Relaxed structures: V2PdAuS4

The Pd and Au atoms of V2PdAuS4 were arranged in different patterns on the sites that they share. All patterns used one cell of 24 atoms with 6 of these sites, and the atoms and the lattice relaxed.

V2PdAuS4 (P-3m1), relaxed in PBEsol (GPAW):
{"group": "P-3m1", "cell": {"a": 3.113, "c": 15.063}, "sites": [["Au", "1b", 0, 0, 0.5], ["Pd", "1a", 0, 0, 0], ["S", "2c", 0, 0, 0.1507], ["S", "2c", 0, 0, 0.3438], ["V", "2d", "1/3", "2/3", 0.7522]]}

V2PdAuS4 (P-31m), relaxed in PBEsol (GPAW):
{"group": "P-31m", "cell": {"a": 5.376, "c": 15.105}, "sites": [["Au", "1a", 0, 0, 0], ["Au", "2d", "1/3", "2/3", 0.5], ["Pd", "1b", 0, 0, 0.5], ["Pd", "2c", "1/3", "2/3", 0], ["S", "2e", 0, 0, 0.1542], ["S", "2e", 0, 0, 0.3478], ["S", "4h", "1/3", "2/3", 0.1513], ["S", "4h", "1/3", "2/3", 0.3448], ["V", "6k", 0, 0.333, 0.2492]]}

V2PdAuS4 (P312), relaxed in PBEsol (GPAW):
{"group": "P312", "cell": {"a": 5.376, "c": 15.106}, "sites": [["Au", "1c", "1/3", "2/3", 0], ["Au", "1d", "1/3", "2/3", 0.5], ["Au", "1f", "2/3", "1/3", 0.5], ["Pd", "1a", 0, 0, 0], ["Pd", "1b", 0, 0, 0.5], ["Pd", "1e", "2/3", "1/3", 0], ["S", "2g", 0, 0, 0.151], ["S", "2g", 0, 0, 0.348], ["S", "2h", "1/3", "2/3", 0.1545], ["S", "2h", "1/3", "2/3", 0.3446], ["S", "2i", "2/3", "1/3", 0.1513], ["S", "2i", "2/3", "1/3", 0.3448], ["V", "6l", 0.3314, 0.0015, 0.2492]]}
